Tetragonal Mg2Mn2Ti from first principles

This crystal was derived from Mg2Hf2Ti (I4/mmm) by replacing Hf by Mn.

The geometry is from r2SCAN (our DFT code, 500 eV cutoff) under symmetry constraints. Values from the machine-learned potential MACE-MPA-0 follow a separate relaxation.

Computing times, on virtual CPUs of a shared AMD EPYC server
Method | k-points | One run
r2SCAN (our DFT code) | 12×12×12 | 1.9 min on 1 CPU
r2SCAN+SOC (VASP) | 12×12×12 | not given
r2SCAN (our DFT code, second run) | 12×12×12 | 76 s on 1 CPU
mBEEF (VASP) | 12×12×12 | not given
MACE-MPA-0 | n/a | under 1 s on 1 CPU
One run is the wall time to compute the 5-atom cell from scratch, at fixed geometry with those k-points, plus any analysis of its bands, orbitals and charges, which differs between methods.

The cell's proportions changed by 40% as it relaxed. r2SCAN tends to overstate a metal's moments. The formation energy's elemental references include antiferromagnetic fcc Mn. Bulk Mg2Mn2Ti was computed with parallel spins. At its relaxed geometry under PBEsol, the lower of two antiparallel starts ends within 15 meV per magnetic atom, so the true order is left open. That test may not hold for r2SCAN, which finds much larger moments.

The crystal is tetragonal (I4/mmm). Its primitive cell in extended XYZ format, in Å:
5
Lattice="0 -3.2336 0 -3.2336 0 0 1.6168 -1.6168 -8.548" pbc="T T T"
Mg -1.617 -1.617 -5.332
Mg 0 -3.234 -3.216
Ti 0 0 0
Mn -1.617 -1.617 -1.42
Mn 0 -3.234 -7.128

Property | Method and value
Formation energy (eV/atom) | MACE-MPA-0 gives −0.010
Volume per atom (Å³) | MACE-MPA-0 gives 17.05
Bulk modulus (GPa) | MACE-MPA-0 gives 52

The hybrid HSE06 in our DFT code has no result, as its electronic state failed the program's own checks.

At 0 K, r2SCAN finds no imaginary vibration at the zone centre.